Relaxed structures: Hg5Sn

A uniaxial stress strained Hg5Sn along [0001]. Positive strain is tensile. The atoms and the rest of the lattice relaxed, so that the only stress is the imposed one.

Hg5Sn (R32), -1.5% uniaxial strain along [0001], relaxed in PBE:
{"group": "R32", "cell": {"a": 5.967, "c": 15.687}, "sites": [["Hg", "6c", 0, 0, 0.3417], ["Hg", "9e", 0, 0.6518, 0.5], ["Sn", "3a", 0, 0, 0]]}

Hg5Sn (R32), +1.5% uniaxial strain along [0001], relaxed in PBE:
{"group": "R32", "cell": {"a": 5.865, "c": 16.165}, "sites": [["Hg", "6c", 0, 0, 0.3396], ["Hg", "9e", 0, 0.6578, 0.5], ["Sn", "3a", 0, 0, 0]]}

Hg5Sn (R32), +3% uniaxial strain along [0001], relaxed in PBE:
{"group": "R32", "cell": {"a": 5.817, "c": 16.404}, "sites": [["Hg", "6c", 0, 0, 0.3379], ["Hg", "9e", 0, 0.6614, 0.5], ["Sn", "3a", 0, 0, 0]]}

Hg5Sn (R32), +3% uniaxial strain along [0001], other dimensions held, relaxed in PBE:
{"group": "R32", "cell": {"a": 5.91, "c": 16.404}, "sites": [["Hg", "6c", 0, 0, 0.3401], ["Hg", "9e", 0, 0.657, 0.5], ["Sn", "3a", 0, 0, 0]]}
